Relaxed structures: CuInPI

In CuInPI, one Cu atom in 8 was replaced by Mg, Ni or Zn. All runs used one cell of 32 atoms, in which the atoms and the lattice relaxed.

Ni substituting for Cu in CuInPI (I212121), 1 in 8, spin-polarized, relaxed in PBE:
32
Lattice="6.1134 5.845 0 -6.0718 5.8011 0 0.0208 5.823 12.5643" pbc="T T T"
P 1.541 3.18 0.015
P -1.51 5.555 0.015
P 4.598 5.561 0.013
P 1.546 9.019 0.013
In 0.009 1.452 1.047
In 0.022 7.283 1.047
Cu -3.031 4.354 1.157
Cu 3.062 4.381 1.157
I 1.667 5.827 3.147
I 4.477 8.753 3.147
I -4.394 5.83 3.171
I -1.647 8.706 3.171
Ni -3.02 7.268 4.991
Cu 3.072 7.29 5.133
In 0.036 10.19 5.236
In 0.016 4.367 5.319
P -1.602 6.213 6.248
P -4.438 8.322 6.248
P 1.555 8.476 6.286
P -1.482 11.905 6.286
In -2.993 10.137 7.305
In 3.065 10.244 7.305
Cu -0.023 7.316 7.403
Cu 0.096 13.064 7.403
I 1.404 5.824 9.412
I -1.331 14.556 9.412
I -1.354 8.733 9.46
I 1.427 11.648 9.46
Cu 0.036 10.19 11.442
Cu 0.057 16.013 11.396
In -2.999 13.091 11.501
In 3.093 13.113 11.552

Zn substituting for Cu in CuInPI (I212121), 1 in 8, relaxed in PBE:
32
Lattice="6.1383 5.883 0 -6.1218 5.8658 0 0.0082 5.8744 12.6295" pbc="T T T"
In 0.007 1.484 0.964
In 0.005 7.328 0.964
Cu -3.04 4.361 1.109
Cu 3.053 4.451 1.109
I 1.688 5.903 3.122
I 4.463 8.792 3.122
I -4.48 5.849 3.18
I -1.63 8.828 3.18
In 0.006 4.406 5.156
Zn -3.055 7.339 5.163
Cu 3.075 7.347 5.166
In 0.014 10.28 5.371
P 1.547 8.51 6.325
P -1.518 12.05 6.325
P -1.508 6.074 6.386
P -4.602 8.604 6.386
In 3.043 10.242 7.4
In -3.014 10.318 7.4
Cu -0.021 7.376 7.463
Cu 0.05 13.184 7.463
I 1.407 5.871 9.467
I -1.385 8.812 9.491
I 1.414 11.748 9.491
I -1.378 14.689 9.467
Cu 0.014 10.28 11.482
Cu 0.023 16.155 11.458
In -3.047 13.213 11.609
In 3.084 13.222 11.637
P 1.554 9.103 12.615
P -1.525 11.457 12.615
P 4.631 11.474 12.621
P 1.537 14.97 12.621
